SrCaMg4Ag8 (P4/mmm)

SrCaMg4Ag8 was derived from BaMg2Ag4 (I4/mmm) by replacing Ba by Ca, then replacing 50% of the Ca by Sr in an ordered pattern.

The geometry is from r2SCAN (VASP, 450 eV cutoff) under symmetry constraints. Values from PBEsol (VASP) and the machine-learned potential PET-OMat-S follow a separate relaxation.

Computing times, on virtual CPUs of a shared Intel Xeon server
Method | k-points | One run
r2SCAN (VASP) | 6×5×5 | 2.2 min on 4 CPUs
PBEsol (VASP) | 6×5×5 | 3.7 min on 1 CPU
r2SCAN+D4 (VASP) | 6×5×5 | 3.4 min on 4 CPUs
MS-B86bl (VASP) | 6×5×5 | 2.6 min on 4 CPUs
PET-OMat-S | n/a | under 1 s on 1 CPU
One run is the wall time to compute the 14-atom cell from scratch, at fixed geometry with those k-points, plus any analysis of its bands, orbitals and charges, which differs between methods.

The density of states is a broadened average over interpolated bands, and can be 20% or more from the value at the Fermi level itself.

Formation energy (eV/atom): r2SCAN gives −0.232, PBEsol gives −0.244, PET-OMat-S gives −0.264
Volume per atom (Å³): r2SCAN gives 20.77, PBEsol gives 20.20, PET-OMat-S gives 21.40
Bulk modulus (GPa): PET-OMat-S gives 54
Density of states within 0.4 eV of E_F (states/eV per atom): r2SCAN gives 0.35, PBEsol gives 0.37

It has no band gap in r2SCAN, and the states at the Fermi level are mainly Ag p and Ag d.

At 0 K, PET-OMat-S finds no imaginary vibration in a supercell of 28 atoms.

The crystal is tetragonal, P4/mmm (No. 123), with a = 7.167 Å, c = 5.661 Å. Its sites are Mg 4i (0, 1/2, 0.250); Ag 4j (0.308, 0.308, 0), 4k (0.197, 0.197, 1/2); Sr 1a (0, 0, 0); Ca 1d (1/2, 1/2, 1/2).